Relaxed structures: Sn2S3Te

In Sn2S3Te, one S atom in 12 was replaced by P or As. All runs used one cell of 24 atoms, in which the atoms and the lattice relaxed.

P substituting for S in Sn2S3Te (R-3m), 1 in 12, relaxed in PBEsol:
24
Lattice="-7.7577 -0.1137 -0.06 3.7804 -6.7752 0.06 0.1586 4.501 11.6364" pbc="T T T"
Sn -7.686 -0.155 -0.053
Te 0.419 -4.834 0.57
S -3.727 -4.807 1.496
S -1.678 -1.258 1.496
S -5.869 -1.204 1.5
Sn -1.828 1.055 2.797
Sn -5.858 0.892 3.014
Sn 0.079 -2.148 3.074
S -1.756 -3.579 4.212
S 1.816 -3.539 4.312
S -3.784 0.083 4.252
Te -0.037 0.022 4.911
Sn -0.021 -4.58 5.842
Te -4.084 -2.235 6.966
S -5.677 1.191 7.195
S -0.09 -2.454 7.255
S -2.051 1.184 7.351
Sn -2.032 -3.42 8.661
Sn -3.913 0.035 8.806
Sn -1.987 3.371 8.806
S -2.024 -1.289 10.13
S 0.105 2.397 10.13
P 2.042 -1.179 10.395
Te -3.92 2.263 10.61

As substituting for S in Sn2S3Te (R-3m), 1 in 12, relaxed in PBEsol:
24
Lattice="-7.711 -0.1982 -0.0615 3.6838 -6.777 0.0615 0.2097 4.5291 11.6334" pbc="T T T"
Te 0.199 -4.765 0.851
S -5.845 -1.276 1.41
S -3.833 -4.885 1.51
S -1.713 -1.214 1.51
Sn -5.706 0.824 2.899
Sn -1.756 1.014 2.889
Sn 0.117 -2.247 2.96
S -1.758 -3.635 4.135
S -3.694 0.021 4.299
S 1.819 -3.588 4.361
Te 0.115 -0.067 4.84
Sn -0.077 -4.606 5.818
Te -4.124 -2.269 7.008
S -0.148 -2.496 7.25
S -5.623 1.177 7.188
S -1.99 1.149 7.325
Sn -2.05 -3.467 8.683
Sn -3.838 0.024 8.788
Sn -1.94 3.312 8.788
S -2.02 -1.342 10.148
S 0.152 2.42 10.148
As 1.82 -1.051 10.351
Te -3.832 2.212 10.619
Sn 3.875 -2.238 11.672
